Relaxed structures: Ti4CuAl5

In Ti4CuAl5, one Al atom in 20 (site 4 of 5) was replaced by Zn or Cd. All runs used one cell of 40 atoms, in which the atoms and the lattice relaxed.

Ti4CuAl5 (P3m1), relaxed in r2SCAN (our DFT code):
{"group": "P3m1", "cell": {"a": 2.876, "c": 22.277}, "sites": [["Al", "1a", 0, 0, 0.5608], ["Al", "1a", 0, 0, 0.7377], ["Al", "1a", 0, 0, 0.9429], ["Al", "1c", "2/3", "1/3", 0.2548], ["Al", "1c", "2/3", "1/3", 0.4594], ["Cu", "1c", "2/3", "1/3", 0.649], ["Ti", "1a", 0, 0, 0.1498], ["Ti", "1a", 0, 0, 0.3578], ["Ti", "1c", "2/3", "1/3", 0.048], ["Ti", "1c", "2/3", "1/3", 0.8397]]}

Ti4CuAl5 (P3m1), relaxed in PBEsol (our DFT code):
{"group": "P3m1", "cell": {"a": 2.862, "c": 22.189}, "sites": [["Al", "1b", "1/3", "2/3", 0.2543], ["Al", "1b", "1/3", "2/3", 0.4585], ["Al", "1c", "2/3", "1/3", 0.5611], ["Al", "1c", "2/3", "1/3", 0.7383], ["Al", "1c", "2/3", "1/3", 0.9433], ["Cu", "1b", "1/3", "2/3", 0.6495], ["Ti", "1b", "1/3", "2/3", 0.0482], ["Ti", "1b", "1/3", "2/3", 0.8402], ["Ti", "1c", "2/3", "1/3", 0.1495], ["Ti", "1c", "2/3", "1/3", 0.3571]]}

Ti4CuAl5 (P3m1), relaxed in BEEF-vdW (VASP):
{"group": "P3m1", "cell": {"a": 2.888, "c": 22.408}, "sites": [["Al", "1b", "1/3", "2/3", 0.5419], ["Al", "1b", "1/3", "2/3", 0.7457], ["Al", "1c", "2/3", "1/3", 0.0564], ["Al", "1c", "2/3", "1/3", 0.2605], ["Al", "1c", "2/3", "1/3", 0.4408], ["Cu", "1b", "1/3", "2/3", 0.3507], ["Ti", "1b", "1/3", "2/3", 0.159], ["Ti", "1b", "1/3", "2/3", 0.9518], ["Ti", "1c", "2/3", "1/3", 0.6431], ["Ti", "1c", "2/3", "1/3", 0.8501]]}

Ti4CuAl5 (P3m1), relaxed in r2SCAN+D3(BJ)-ATM (our DFT code):
{"group": "P3m1", "cell": {"a": 2.862, "c": 22.189}, "sites": [["Al", "1b", "1/3", "2/3", 0.5407], ["Al", "1b", "1/3", "2/3", 0.7452], ["Al", "1c", "2/3", "1/3", 0.057], ["Al", "1c", "2/3", "1/3", 0.2623], ["Al", "1c", "2/3", "1/3", 0.4393], ["Cu", "1b", "1/3", "2/3", 0.3511], ["Ti", "1b", "1/3", "2/3", 0.1602], ["Ti", "1b", "1/3", "2/3", 0.952], ["Ti", "1c", "2/3", "1/3", 0.6422], ["Ti", "1c", "2/3", "1/3", 0.8501]]}

Ti4CuAl5 (P3m1), relaxed in HSE06 (our DFT code):
{"group": "P3m1", "cell": {"a": 2.883, "c": 22.279}, "sites": [["Al", "1a", 0, 0, 0.0567], ["Al", "1a", 0, 0, 0.2602], ["Al", "1a", 0, 0, 0.4401], ["Al", "1c", "2/3", "1/3", 0.5426], ["Al", "1c", "2/3", "1/3", 0.7456], ["Cu", "1c", "2/3", "1/3", 0.3505], ["Ti", "1a", 0, 0, 0.6434], ["Ti", "1a", 0, 0, 0.851], ["Ti", "1c", "2/3", "1/3", 0.1588], ["Ti", "1c", "2/3", "1/3", 0.9512]]}

Zn substituting for Al (site 4 of 5) in Ti4CuAl5 (P3m1), 1 in 20, relaxed in r2SCAN (our DFT code):
{"group": "P3m1", "cell": {"a": 5.745, "c": 22.3}, "sites": [["Al", "1a", 0, 0, 0.5611], ["Al", "1a", 0, 0, 0.9428], ["Al", "1b", "1/3", "2/3", 0.2548], ["Al", "1b", "1/3", "2/3", 0.4593], ["Al", "3d", 0.001, 0.5005, 0.7378], ["Al", "3d", 0.3332, 0.1666, 0.4592], ["Al", "3d", 0.3334, 0.1667, 0.2548], ["Al", "3d", 0.5, 0, 0.5607], ["Al", "3d", 0.5001, 0.0003, 0.9432], ["Cu", "1b", "1/3", "2/3", 0.6487], ["Cu", "3d", 0.3352, 0.1676, 0.6487], ["Ti", "1a", 0, 0, 0.1498], ["Ti", "1a", 0, 0, 0.3575], ["Ti", "1b", "1/3", "2/3", 0.0483], ["Ti", "1b", "1/3", "2/3", 0.8404], ["Ti", "3d", 0.3332, 0.1666, 0.0481], ["Ti", "3d", 0.3355, 0.1678, 0.8399], ["Ti", "3d", 0.5001, 0.0002, 0.3575], ["Ti", "3d", 0.5001, 0.0002, 0.1498], ["Zn", "1a", 0, 0, 0.7382]]}

Zn substituting for Al (site 4 of 5) in Ti4CuAl5 (P3m1), 1 in 20, relaxed in PBEsol (our DFT code):
{"group": "P3m1", "cell": {"a": 5.715, "c": 22.214}, "sites": [["Al", "1a", 0, 0, 0.5613], ["Al", "1a", 0, 0, 0.9431], ["Al", "1b", "1/3", "2/3", 0.2542], ["Al", "1b", "1/3", "2/3", 0.4584], ["Al", "3d", 0.0012, 0.5006, 0.7383], ["Al", "3d", 0.3333, 0.1666, 0.4584], ["Al", "3d", 0.3334, 0.1667, 0.2542], ["Al", "3d", 0.5001, 0.0002, 0.5611], ["Al", "3d", 0.5002, 0.0003, 0.9436], ["Cu", "1b", "1/3", "2/3", 0.6492], ["Cu", "3d", 0.3336, 0.1668, 0.6493], ["Ti", "1a", 0, 0, 0.1495], ["Ti", "1a", 0, 0, 0.3568], ["Ti", "1b", "1/3", "2/3", 0.0484], ["Ti", "1b", "1/3", "2/3", 0.8409], ["Ti", "3d", 0.3332, 0.1666, 0.0482], ["Ti", "3d", 0.3355, 0.1677, 0.8403], ["Ti", "3d", 0.5001, 0.0001, 0.3568], ["Ti", "3d", 0.5001, 0.0002, 0.1495], ["Zn", "1a", 0, 0, 0.739]]}

Zn substituting for Al (site 4 of 5) in Ti4CuAl5 (P3m1), 1 in 20, relaxed in BEEF-vdW (VASP):
{"group": "P3m1", "cell": {"a": 5.769, "c": 22.45}, "sites": [["Al", "1a", 0, 0, 0.5593], ["Al", "1a", 0, 0, 0.9436], ["Al", "1b", "1/3", "2/3", 0.2544], ["Al", "1b", "1/3", "2/3", 0.4577], ["Al", "3d", 0.0003, 0.5001, 0.5588], ["Al", "3d", 0.0007, 0.5004, 0.7395], ["Al", "3d", 0.3332, 0.1666, 0.4578], ["Al", "3d", 0.3334, 0.1667, 0.2543], ["Al", "3d", 0.5001, 0.0002, 0.9442], ["Cu", "1b", "1/3", "2/3", 0.6489], ["Cu", "3d", 0.3365, 0.1682, 0.6486], ["Ti", "1a", 0, 0, 0.15], ["Ti", "1a", 0, 0, 0.3566], ["Ti", "1b", "1/3", "2/3", 0.0485], ["Ti", "1b", "1/3", "2/3", 0.8416], ["Ti", "3d", 0.3332, 0.1666, 0.0484], ["Ti", "3d", 0.3372, 0.1686, 0.8414], ["Ti", "3d", 0.5001, 0.0003, 0.3566], ["Ti", "3d", 0.5002, 0.0003, 0.1501], ["Zn", "1a", 0, 0, 0.7402]]}

Zn substituting for Al (site 4 of 5) in Ti4CuAl5 (P3m1), 1 in 20, relaxed in r2SCAN+D3(BJ)-ATM (our DFT code):
{"group": "P3m1", "cell": {"a": 5.717, "c": 22.213}, "sites": [["Al", "1a", 0, 0, 0.5609], ["Al", "1a", 0, 0, 0.9428], ["Al", "1b", "1/3", "2/3", 0.2547], ["Al", "1b", "1/3", "2/3", 0.4593], ["Al", "3d", 0.001, 0.5005, 0.7378], ["Al", "3d", 0.3332, 0.1666, 0.4593], ["Al", "3d", 0.3334, 0.1667, 0.2547], ["Al", "3d", 0.5, 0.0001, 0.5606], ["Al", "3d", 0.5001, 0.0003, 0.9433], ["Cu", "1b", "1/3", "2/3", 0.6486], ["Cu", "3d", 0.335, 0.1675, 0.6486], ["Ti", "1a", 0, 0, 0.1499], ["Ti", "1a", 0, 0, 0.3575], ["Ti", "1b", "1/3", "2/3", 0.0483], ["Ti", "1b", "1/3", "2/3", 0.8405], ["Ti", "3d", 0.3332, 0.1666, 0.0481], ["Ti", "3d", 0.3353, 0.1676, 0.8399], ["Ti", "3d", 0.5001, 0.0001, 0.3575], ["Ti", "3d", 0.5001, 0.0003, 0.1499], ["Zn", "1a", 0, 0, 0.7382]]}

Zn substituting for Al (site 4 of 5) in Ti4CuAl5 (P3m1), 1 in 20, relaxed in HSE06 (our DFT code):
{"group": "P3m1", "cell": {"a": 5.763, "c": 22.304}, "sites": [["Al", "1a", 0, 0, 0.56], ["Al", "1a", 0, 0, 0.9433], ["Al", "1b", "1/3", "2/3", 0.2545], ["Al", "1b", "1/3", "2/3", 0.4573], ["Al", "3d", 0.0006, 0.5003, 0.5593], ["Al", "3d", 0.0006, 0.5003, 0.7395], ["Al", "3d", 0.3335, 0.1667, 0.2545], ["Al", "3d", 0.3336, 0.1668, 0.4575], ["Al", "3d", 0.5001, 0.0003, 0.944], ["Cu", "1b", "1/3", "2/3", 0.6488], ["Cu", "3d", 0.3377, 0.1688, 0.6486], ["Ti", "1a", 0, 0, 0.149], ["Ti", "1a", 0, 0, 0.3567], ["Ti", "1b", "1/3", "2/3", 0.0493], ["Ti", "1b", "1/3", "2/3", 0.8416], ["Ti", "3d", 0, 0.5, 0.1494], ["Ti", "3d", 0.335, 0.1675, 0.049], ["Ti", "3d", 0.343, 0.1715, 0.8414], ["Ti", "3d", 0.5002, 0.0004, 0.3565], ["Zn", "1a", 0, 0, 0.7401]]}

Cd substituting for Al (site 4 of 5) in Ti4CuAl5 (P3m1), 1 in 20, relaxed in r2SCAN (our DFT code):
{"group": "P3m1", "cell": {"a": 5.767, "c": 22.364}, "sites": [["Al", "1a", 0, 0, 0.5619], ["Al", "1a", 0, 0, 0.9438], ["Al", "1b", "1/3", "2/3", 0.2549], ["Al", "1b", "1/3", "2/3", 0.4578], ["Al", "3d", 0.0002, 0.5001, 0.7384], ["Al", "3d", 0.0032, 0.5016, 0.5586], ["Al", "3d", 0.3324, 0.1662, 0.4586], ["Al", "3d", 0.3335, 0.1667, 0.2549], ["Al", "3d", 0.5, 0.0001, 0.9448], ["Cd", "1a", 0, 0, 0.7356], ["Cu", "1b", "1/3", "2/3", 0.6484], ["Cu", "3d", 0.3593, 0.1796, 0.6458], ["Ti", "1a", 0, 0, 0.1503], ["Ti", "1a", 0, 0, 0.3573], ["Ti", "1b", "1/3", "2/3", 0.0494], ["Ti", "1b", "1/3", "2/3", 0.8416], ["Ti", "3d", 0.3333, 0.1667, 0.049], ["Ti", "3d", 0.3448, 0.1724, 0.8421], ["Ti", "3d", 0.5003, 0.0007, 0.1504], ["Ti", "3d", 0.5007, 0.0015, 0.3572]]}

Cd substituting for Al (site 4 of 5) in Ti4CuAl5 (P3m1), 1 in 20, relaxed in PBEsol (our DFT code):
{"group": "P3m1", "cell": {"a": 5.736, "c": 22.281}, "sites": [["Al", "1a", 0, 0, 0.5624], ["Al", "1a", 0, 0, 0.944], ["Al", "1b", "1/3", "2/3", 0.2544], ["Al", "1b", "1/3", "2/3", 0.457], ["Al", "3d", 0.0001, 0.5, 0.9451], ["Al", "3d", 0.0009, 0.5005, 0.7389], ["Al", "3d", 0.003, 0.5015, 0.5589], ["Al", "3d", 0.3324, 0.1662, 0.4578], ["Al", "3d", 0.3334, 0.1667, 0.2544], ["Cd", "1a", 0, 0, 0.7364], ["Cu", "1b", "1/3", "2/3", 0.6488], ["Cu", "3d", 0.358, 0.179, 0.6465], ["Ti", "1a", 0, 0, 0.15], ["Ti", "1a", 0, 0, 0.3566], ["Ti", "1b", "1/3", "2/3", 0.0495], ["Ti", "1b", "1/3", "2/3", 0.842], ["Ti", "3d", 0.3332, 0.1666, 0.0491], ["Ti", "3d", 0.3453, 0.1727, 0.8424], ["Ti", "3d", 0.5003, 0.0006, 0.1501], ["Ti", "3d", 0.5009, 0.0018, 0.3565]]}

Cd substituting for Al (site 4 of 5) in Ti4CuAl5 (P3m1), 1 in 20, relaxed in BEEF-vdW (VASP):
{"group": "P3m1", "cell": {"a": 5.793, "c": 22.508}, "sites": [["Al", "1a", 0, 0, 0.5593], ["Al", "1a", 0, 0, 0.9448], ["Al", "1b", "1/3", "2/3", 0.2545], ["Al", "1b", "1/3", "2/3", 0.4563], ["Al", "3d", 0.0003, 0.5001, 0.9458], ["Al", "3d", 0.0033, 0.5017, 0.5568], ["Al", "3d", 0.3328, 0.1664, 0.457], ["Al", "3d", 0.3334, 0.1667, 0.2544], ["Al", "3d", 0.5001, 0.0001, 0.7401], ["Cd", "1a", 0, 0, 0.7379], ["Cu", "1b", "1/3", "2/3", 0.6488], ["Cu", "3d", 0.3551, 0.1776, 0.6456], ["Ti", "1a", 0, 0, 0.1505], ["Ti", "1a", 0, 0, 0.3562], ["Ti", "1b", "1/3", "2/3", 0.0498], ["Ti", "1b", "1/3", "2/3", 0.8428], ["Ti", "3d", 0.3331, 0.1665, 0.0494], ["Ti", "3d", 0.3458, 0.1729, 0.8438], ["Ti", "3d", 0.5004, 0.0007, 0.1506], ["Ti", "3d", 0.5008, 0.0015, 0.3562]]}

Cd substituting for Al (site 4 of 5) in Ti4CuAl5 (P3m1), 1 in 20, relaxed in r2SCAN+D3(BJ)-ATM (our DFT code):
{"group": "P3m1", "cell": {"a": 5.74, "c": 22.281}, "sites": [["Al", "1a", 0, 0, 0.5616], ["Al", "1a", 0, 0, 0.9439], ["Al", "1b", "1/3", "2/3", 0.2549], ["Al", "1b", "1/3", "2/3", 0.4579], ["Al", "3d", 0.0003, 0.5002, 0.7384], ["Al", "3d", 0.0031, 0.5015, 0.5585], ["Al", "3d", 0.3325, 0.1662, 0.4586], ["Al", "3d", 0.3335, 0.1667, 0.2548], ["Al", "3d", 0.5, 0.0001, 0.9448], ["Cd", "1a", 0, 0, 0.7357], ["Cu", "1b", "1/3", "2/3", 0.6484], ["Cu", "3d", 0.3581, 0.179, 0.6458], ["Ti", "1a", 0, 0, 0.1504], ["Ti", "1a", 0, 0, 0.3572], ["Ti", "1b", "1/3", "2/3", 0.0494], ["Ti", "1b", "1/3", "2/3", 0.8416], ["Ti", "3d", 0.3332, 0.1666, 0.049], ["Ti", "3d", 0.3444, 0.1722, 0.8422], ["Ti", "3d", 0.5003, 0.0007, 0.1505], ["Ti", "3d", 0.5007, 0.0013, 0.3572]]}

Cd substituting for Al (site 4 of 5) in Ti4CuAl5 (P3m1), 1 in 20, relaxed in HSE06 (our DFT code):
{"group": "P3m1", "cell": {"a": 5.785, "c": 22.356}, "sites": [["Al", "1a", 0, 0, 0.5601], ["Al", "1a", 0, 0, 0.9443], ["Al", "1b", "1/3", "2/3", 0.2548], ["Al", "1b", "1/3", "2/3", 0.4559], ["Al", "3d", 0.0037, 0.5018, 0.5575], ["Al", "3d", 0.3334, 0.1667, 0.4568], ["Al", "3d", 0.3336, 0.1668, 0.2546], ["Al", "3d", 0.5, 0, 0.7403], ["Al", "3d", 0.5001, 0.0003, 0.9455], ["Cd", "1a", 0, 0, 0.7372], ["Cu", "1b", "1/3", "2/3", 0.6487], ["Cu", "3d", 0.3569, 0.1785, 0.6459], ["Ti", "1a", 0, 0, 0.1495], ["Ti", "1a", 0, 0, 0.3563], ["Ti", "1b", "1/3", "2/3", 0.0503], ["Ti", "1b", "1/3", "2/3", 0.8429], ["Ti", "3d", 0.3349, 0.1674, 0.05], ["Ti", "3d", 0.3492, 0.1746, 0.8435], ["Ti", "3d", 0.5001, 0.0002, 0.1499], ["Ti", "3d", 0.5015, 0.0031, 0.3562]]}
